Relaxed structures: CuAsBr4

Hydrostatic pressure was applied to CuAsBr4. The atoms and the lattice relaxed at each pressure.

CuAsBr4 (C2/m), unstable to distortion according to a learned potential, relaxed in PBE+D3(BJ):
{"group": "C2/m", "cell": {"a": 12.444, "b": 3.762, "c": 6.719, "beta": 97.32}, "sites": [["As", "2d", 0, 0.5, 0.5], ["Br", "4i", 0.1141, 0.5, 0.862], ["Br", "4i", 0.1307, 0, 0.3775], ["Cu", "2a", 0, 0, 0]]}

CuAsBr4 (C2/m), at 0.5 GPa, relaxed in PBE+D3(BJ):
{"group": "C2/m", "cell": {"a": 12.277, "b": 3.749, "c": 6.661, "beta": 97.87}, "sites": [["As", "2d", 0, 0.5, 0.5], ["Br", "4i", 0.1172, 0.5, 0.8651], ["Br", "4i", 0.1319, 0, 0.3769], ["Cu", "2a", 0, 0, 0]]}

CuAsBr4 (C2/m), at 1 GPa, relaxed in PBE+D3(BJ):
{"group": "C2/m", "cell": {"a": 12.153, "b": 3.737, "c": 6.612, "beta": 98.23}, "sites": [["As", "2d", 0, 0.5, 0.5], ["Br", "4i", 0.1195, 0.5, 0.8673], ["Br", "4i", 0.1328, 0, 0.3763], ["Cu", "2a", 0, 0, 0]]}

CuAsBr4 (C2/m), at 1.5 GPa, relaxed in PBE+D3(BJ):
{"group": "C2/m", "cell": {"a": 12.059, "b": 3.724, "c": 6.57, "beta": 98.48}, "sites": [["As", "2d", 0, 0.5, 0.5], ["Br", "4i", 0.1213, 0.5, 0.869], ["Br", "4i", 0.1336, 0, 0.3759], ["Cu", "2a", 0, 0, 0]]}
